Computed properties of Na2PbSiO4 (Pmmm)

This crystal was built from Li2PbSiO4 (Pmmm; itself made from LiGaO2 by substitution) by replacing Li by Na.

Structure relaxed by PBE+D3(BJ) in a DFT program.

Computing times, on virtual CPUs of a shared Intel Xeon (Granite Rapids) server
Method | k-points | One run
PBE+D3(BJ) | 13×9×5 | 44 s on 1 CPU
r2SCAN | 13×9×5 | 2.4 min on 1 CPU
One run is the wall time to compute the 8-atom cell from scratch, at fixed geometry with those k-points, plus any analysis of its bands, orbitals and charges, which differs between methods.

A machine-learned potential finds that this structure, once disturbed, distorts and gains at least 479 meV per atom. The density of states is a broadened average over interpolated bands, and can be 20% or more from the value at the Fermi level itself.

Formation energy (eV/atom): PBE+D3(BJ) gives −1.526
Volume per atom (Å³): PBE+D3(BJ) gives 11.64
Bulk modulus (GPa): PBE+D3(BJ) gives 103
Density of states at E_F (states/eV per atom): PBE+D3(BJ) gives 0.20
Shear modulus (GPa): PBE+D3(BJ) gives 41

It has no band gap in PBE+D3(BJ), and the states at the Fermi level are mainly O p.

The crystal is orthorhombic (Pmmm). Its primitive cell in JSON:
{"lattice_angstrom": [[2.8406, 0.0, 0.0], [0.0, 4.3585, 0.0], [0.0, 0.0, 7.521]], "species": ["Na", "Na", "O", "O", "O", "O", "Si", "Pb"], "fractional": [[0.5, 0.0, 0.2336], [0.5, 0.0, 0.7664], [0.0, 0.0, 0.0], [0.5, 0.5, 0.1547], [0.0, 0.0, 0.5], [0.5, 0.5, 0.8453], [0.0, 0.5, 0.0], [0.0, 0.5, 0.5]]}